Tetragonal Zr8In4Cd3Ga from first principles

This crystal was built from Zr2InAl (P4/mmm) by replacing 25% of the Al by Ga in an ordered pattern, then replacing Al by Cd.

Method
r2SCAN: meta-GGA DFT (VASP), gave the structure
PBEsol: plane-wave DFT (VASP), relaxed for itself
PET-OMat-S: machine-learned potential, relaxed for itself

Computing times, on virtual CPUs of a shared AMD EPYC server
Method | k-points | One run
r2SCAN (VASP) | 5×5×5 | 6.4 min on 16 CPUs
PBEsol (VASP) | 5×5×5 | 3 min on 6 CPUs
PET-OMat-S | n/a | under 1 s on 1 CPU
One run is the wall time to compute the 16-atom cell from scratch, at fixed geometry with those k-points, plus any analysis of its bands, orbitals and charges, which differs between methods.

The density of states is a broadened average over interpolated bands, and can be 20% or more from the value at the Fermi level itself.

Structure
The crystal is tetragonal (I4/mmm). Its primitive cell in extended XYZ format, in Å:
16
Lattice="0 6.2816 0 -6.2816 0 0 3.1408 3.1408 8.6397" pbc="T T T"
Ga 1.57 1.57 4.32
Cd -1.57 1.57 4.32
Cd 1.57 4.711 4.32
Cd -1.57 4.711 4.32
Zr 0.021 6.303 2.207
Zr -3.162 6.303 2.207
Zr 0.021 3.12 2.207
Zr -3.162 3.12 2.207
Zr 0.021 6.303 6.432
Zr -3.162 6.303 6.432
Zr 0.021 3.12 6.432
Zr -3.162 3.12 6.432
In -1.57 4.711 8.613
In -1.57 1.57 0
In -4.711 4.711 0
In -1.57 4.711 0.027

Properties
Property | Method and value
Formation energy (eV/atom) | r2SCAN gives −0.344, PBEsol gives −0.327, PET-OMat-S gives −0.258
Volume per atom (Å³) | r2SCAN gives 21.31, PBEsol gives 20.63, PET-OMat-S gives 21.59
Bulk modulus (GPa) | PET-OMat-S gives 89
Density of states within 0.4 eV of E_F (states/eV per atom) | r2SCAN gives 0.69, PBEsol gives 0.73

It has no band gap in r2SCAN, and the states at the Fermi level are mainly Zr d.

Stability
At 0 K, PET-OMat-S finds no imaginary vibration in a supercell of 64 atoms.